Relaxed structures: TiSnS3Se

In TiSnS3Se, one Sn atom in 4 was replaced by Sb or Bi. All runs used one cell of 24 atoms, in which the atoms and the lattice relaxed.

TiSnS3Se (P3m1), relaxed in PBE+D3(BJ) (GPAW):
{"group": "P3m1", "cell": {"a": 3.578, "c": 11.546}, "sites": [["S", "1b", "1/3", "2/3", 0.5149], ["S", "1b", "1/3", "2/3", 0.9867], ["S", "1c", "2/3", "1/3", 0.7552], ["Se", "1a", 0, 0, 0.2394], ["Sn", "1c", "2/3", "1/3", 0.3837], ["Ti", "1a", 0, 0, 0.8702]]}

Sb substituting for Sn in TiSnS3Se (P3m1), 1 in 4, spin-polarized, relaxed in PBE+D3(BJ) (GPAW):
{"group": "P3m1", "cell": {"a": 7.155, "c": 11.528}, "sites": [["S", "1a", 0, 0, 0.7561], ["S", "1b", "1/3", "2/3", 0.5152], ["S", "1b", "1/3", "2/3", 0.9876], ["S", "3d", 0.3314, 0.1657, 0.9876], ["S", "3d", 0.3334, 0.1667, 0.5162], ["S", "3d", 0.501, 0.0019, 0.7547], ["Sb", "1a", 0, 0, 0.3788], ["Se", "1c", "2/3", "1/3", 0.241], ["Se", "3d", 0.1696, 0.3392, 0.2361], ["Sn", "3d", 0.5001, 0.0002, 0.3848], ["Ti", "1c", "2/3", "1/3", 0.8829], ["Ti", "3d", 0.1696, 0.3392, 0.8666]]}

Bi substituting for Sn in TiSnS3Se (P3m1), 1 in 4, spin-polarized, relaxed in PBE+D3(BJ) (GPAW) (doubtful):
{"group": "P3m1", "cell": {"a": 7.215, "c": 11.538}, "sites": [["Bi", "1a", 0, 0, 0.3802], ["S", "1a", 0, 0, 0.7569], ["S", "1b", "1/3", "2/3", 0.5145], ["S", "1b", "1/3", "2/3", 0.985], ["S", "3d", 0.3304, 0.1652, 0.9857], ["S", "3d", 0.3476, 0.1738, 0.519], ["S", "3d", 0.5013, 0.0025, 0.7563], ["Se", "1c", "2/3", "1/3", 0.2411], ["Se", "3d", 0.1744, 0.3488, 0.2348], ["Sn", "3d", 0.5004, 0.0008, 0.3848], ["Ti", "1c", "2/3", "1/3", 0.8874], ["Ti", "3d", 0.1708, 0.3416, 0.8644]]}
